Relaxed structures: Cs2MnF5

In Cs2MnF5, one Mn atom in 4 was replaced by Mg or Zn. All runs used one cell of 32 atoms, in which the atoms and the lattice relaxed.

Cs2MnF5 (P4/mmm), spin-polarized, not the ground state, relaxed in PBEsol (our DFT code) (doubtful: two programs disagree under PBEsol):
{"group": "P4/mmm", "cell": {"a": 6.297, "c": 4.278}, "sites": [["Cs", "2e", 0, 0.5, 0.5], ["F", "1b", 0, 0, 0.5], ["F", "4j", 0.2084, 0.2084, 0], ["Mn", "1a", 0, 0, 0]]}

Cs2MnF5 (P4/mmm), spin-polarized, not the ground state, relaxed in r2SCAN50 (our DFT code):
{"group": "P4/mmm", "cell": {"a": 6.394, "c": 4.18}, "sites": [["Cs", "2e", 0, 0.5, 0.5], ["F", "1b", 0, 0, 0.5], ["F", "4j", 0.2035, 0.2035, 0], ["Mn", "1a", 0, 0, 0]]}

Cs2MnF5 (P4/mmm), spin-polarized, not the ground state, relaxed in PBEsol+U (SIESTA):
{"group": "P4/mmm", "cell": {"a": 6.179, "c": 4.212}, "sites": [["Cs", "2e", 0, 0.5, 0.5], ["F", "1b", 0, 0, 0.5], ["F", "4j", 0.2144, 0.2144, 0], ["Mn", "1a", 0, 0, 0]]}

Mg substituting for Mn in Cs2MnF5 (P4/mmm), 1 in 4, spin-polarized, not the ground state, relaxed in HSE06 (our DFT code):
{"group": "I4/mmm", "cell": {"a": 9.314, "c": 16.623}, "sites": [["Cs", "16m", 0.2383, 0.2383, 0.1213], ["F", "4e", 0, 0, 0.1261], ["F", "4e", 0, 0, 0.3909], ["F", "8i", 0, 0.2136, 0], ["F", "8j", 0, 0.1937, 0.5], ["F", "16n", 0, 0.1979, 0.256], ["Mg", "2a", 0, 0, 0], ["Mn", "2b", 0, 0, 0.5], ["Mn", "4e", 0, 0, 0.2511]]}

Mg substituting for Mn in Cs2MnF5 (P4/mmm), 1 in 4, spin-polarized, not the ground state, relaxed in PBEsol (our DFT code):
{"group": "I4/mmm", "cell": {"a": 9.134, "c": 16.289}, "sites": [["Cs", "16m", 0.2406, 0.2406, 0.1208], ["F", "4e", 0, 0, 0.1285], ["F", "4e", 0, 0, 0.3821], ["F", "8i", 0, 0.2172, 0], ["F", "8j", 0, 0.1997, 0.5], ["F", "16n", 0, 0.2015, 0.2551], ["Mg", "2a", 0, 0, 0], ["Mn", "2b", 0, 0, 0.5], ["Mn", "4e", 0, 0, 0.2529]]}

Mg substituting for Mn in Cs2MnF5 (P4/mmm), 1 in 4, spin-polarized, not the ground state, relaxed in r2SCAN (our DFT code):
{"group": "I4/mmm", "cell": {"a": 9.214, "c": 16.349}, "sites": [["Cs", "16m", 0.2402, 0.2402, 0.1215], ["F", "4e", 0, 0, 0.1278], ["F", "4e", 0, 0, 0.3847], ["F", "8i", 0, 0.2149, 0], ["F", "8j", 0, 0.1974, 0.5], ["F", "16n", 0, 0.2003, 0.2559], ["Mg", "2a", 0, 0, 0], ["Mn", "2b", 0, 0, 0.5], ["Mn", "4e", 0, 0, 0.2529]]}

Mg substituting for Mn in Cs2MnF5 (P4/mmm), 1 in 4, spin-polarized, not the ground state, relaxed in r2SCAN+rVV10 (our DFT code):
{"group": "I4/mmm", "cell": {"a": 9.088, "c": 16.262}, "sites": [["Cs", "16m", 0.2411, 0.2411, 0.1217], ["F", "4e", 0, 0, 0.1277], ["F", "4e", 0, 0, 0.3837], ["F", "8i", 0, 0.2173, 0], ["F", "8j", 0, 0.2001, 0.5], ["F", "16n", 0, 0.2029, 0.2557], ["Mg", "2a", 0, 0, 0], ["Mn", "2b", 0, 0, 0.5], ["Mn", "4e", 0, 0, 0.2528]]}

Mg substituting for Mn in Cs2MnF5 (P4/mmm), 1 in 4, spin-polarized, not the ground state, relaxed in r2SCAN50 (our DFT code):
{"group": "I4/mmm", "cell": {"a": 9.185, "c": 16.241}, "sites": [["Cs", "16m", 0.2384, 0.2384, 0.1221], ["F", "4e", 0, 0, 0.1263], ["F", "4e", 0, 0, 0.3899], ["F", "8i", 0, 0.2133, 0], ["F", "8j", 0, 0.1932, 0.5], ["F", "16n", 0, 0.1991, 0.2568], ["Mg", "2a", 0, 0, 0], ["Mn", "2b", 0, 0, 0.5], ["Mn", "4e", 0, 0, 0.2521]]}

Zn substituting for Mn in Cs2MnF5 (P4/mmm), 1 in 4, spin-polarized, not the ground state, relaxed in HSE06 (our DFT code):
{"group": "I4mm", "cell": {"a": 9.284, "c": 16.788}, "sites": [["Cs", "8c", 0.238, 0.238, 0.877], ["Cs", "8c", 0.238, 0.238, 0.1205], ["F", "2a", 0, 0, 0.1291], ["F", "2a", 0, 0, 0.3905], ["F", "2a", 0, 0, 0.6067], ["F", "2a", 0, 0, 0.8683], ["F", "8d", 0, 0.1943, 0.4986], ["F", "8d", 0, 0.1987, 0.7405], ["F", "8d", 0, 0.1987, 0.257], ["F", "8d", 0, 0.2171, 0.9987], ["Mn", "2a", 0, 0, 0.2523], ["Mn", "2a", 0, 0, 0.4986], ["Mn", "2a", 0, 0, 0.7453], ["Zn", "2a", 0, 0, 0.9987]]}

Zn substituting for Mn in Cs2MnF5 (P4/mmm), 1 in 4, spin-polarized, not the ground state, relaxed in PBEsol (our DFT code):
{"group": "I4mm", "cell": {"a": 9.094, "c": 16.444}, "sites": [["Cs", "8c", 0.2403, 0.2403, 0.8775], ["Cs", "8c", 0.2404, 0.2404, 0.1199], ["F", "2a", 0, 0, 0.1316], ["F", "2a", 0, 0, 0.381], ["F", "2a", 0, 0, 0.6165], ["F", "2a", 0, 0, 0.8658], ["F", "8d", 0, 0.2008, 0.4987], ["F", "8d", 0, 0.2024, 0.2557], ["F", "8d", 0, 0.2024, 0.7417], ["F", "8d", 0, 0.2199, 0.9987], ["Mn", "2a", 0, 0, 0.2538], ["Mn", "2a", 0, 0, 0.4987], ["Mn", "2a", 0, 0, 0.7435], ["Zn", "2a", 0, 0, 0.9986]]}

Zn substituting for Mn in Cs2MnF5 (P4/mmm), 1 in 4, spin-polarized, not the ground state, relaxed in r2SCAN (our DFT code):
{"group": "I4mm", "cell": {"a": 9.186, "c": 16.475}, "sites": [["Cs", "8c", 0.2399, 0.2399, 0.1205], ["Cs", "8c", 0.2401, 0.2401, 0.877], ["F", "2a", 0, 0, 0.1313], ["F", "2a", 0, 0, 0.3827], ["F", "2a", 0, 0, 0.6147], ["F", "2a", 0, 0, 0.8659], ["F", "8d", 0, 0.1985, 0.4988], ["F", "8d", 0, 0.2009, 0.7409], ["F", "8d", 0, 0.201, 0.2565], ["F", "8d", 0, 0.2176, 0.9985], ["Mn", "2a", 0, 0, 0.2543], ["Mn", "2a", 0, 0, 0.4988], ["Mn", "2a", 0, 0, 0.7432], ["Zn", "2a", 0, 0, 0.9987]]}

Zn substituting for Mn in Cs2MnF5 (P4/mmm), 1 in 4, spin-polarized, not the ground state, relaxed in r2SCAN+rVV10 (our DFT code):
{"group": "I4mm", "cell": {"a": 9.052, "c": 16.396}, "sites": [["Cs", "8c", 0.2409, 0.2409, 0.1206], ["Cs", "8c", 0.241, 0.241, 0.8768], ["F", "2a", 0, 0, 0.1307], ["F", "2a", 0, 0, 0.3821], ["F", "2a", 0, 0, 0.6154], ["F", "2a", 0, 0, 0.8666], ["F", "8d", 0, 0.2012, 0.4987], ["F", "8d", 0, 0.2037, 0.7416], ["F", "8d", 0, 0.2037, 0.2558], ["F", "8d", 0, 0.2205, 0.9987], ["Mn", "2a", 0, 0, 0.2536], ["Mn", "2a", 0, 0, 0.4987], ["Mn", "2a", 0, 0, 0.7438], ["Zn", "2a", 0, 0, 0.9987]]}

Zn substituting for Mn in Cs2MnF5 (P4/mmm), 1 in 4, spin-polarized, not the ground state, relaxed in r2SCAN50 (our DFT code):
{"group": "I4mm", "cell": {"a": 9.162, "c": 16.372}, "sites": [["Cs", "8c", 0.2381, 0.2381, 0.8763], ["Cs", "8c", 0.2381, 0.2381, 0.1212], ["F", "2a", 0, 0, 0.1285], ["F", "2a", 0, 0, 0.3894], ["F", "2a", 0, 0, 0.6078], ["F", "2a", 0, 0, 0.8689], ["F", "8d", 0, 0.1938, 0.4987], ["F", "8d", 0, 0.1997, 0.7401], ["F", "8d", 0, 0.1997, 0.2572], ["F", "8d", 0, 0.217, 0.9987], ["Mn", "2a", 0, 0, 0.2529], ["Mn", "2a", 0, 0, 0.4986], ["Mn", "2a", 0, 0, 0.7446], ["Zn", "2a", 0, 0, 0.9988]]}

Zn substituting for Mn in Cs2MnF5 (P4/mmm), 1 in 4, spin-polarized, not the ground state, relaxed in PBEsol+U (SIESTA):
{"group": "I4mm", "cell": {"a": 8.9, "c": 16.307}, "sites": [["Cs", "8c", 0.2402, 0.2402, 0.8771], ["Cs", "8c", 0.2403, 0.2403, 0.1202], ["F", "2a", 0, 0, 0.1296], ["F", "2a", 0, 0, 0.3817], ["F", "2a", 0, 0, 0.6157], ["F", "2a", 0, 0, 0.8679], ["F", "8d", 0, 0.2061, 0.4987], ["F", "8d", 0, 0.2088, 0.742], ["F", "8d", 0, 0.2088, 0.2554], ["F", "8d", 0, 0.2252, 0.9987], ["Mn", "2a", 0, 0, 0.2535], ["Mn", "2a", 0, 0, 0.4988], ["Mn", "2a", 0, 0, 0.7439], ["Zn", "2a", 0, 0, 0.9986]]}
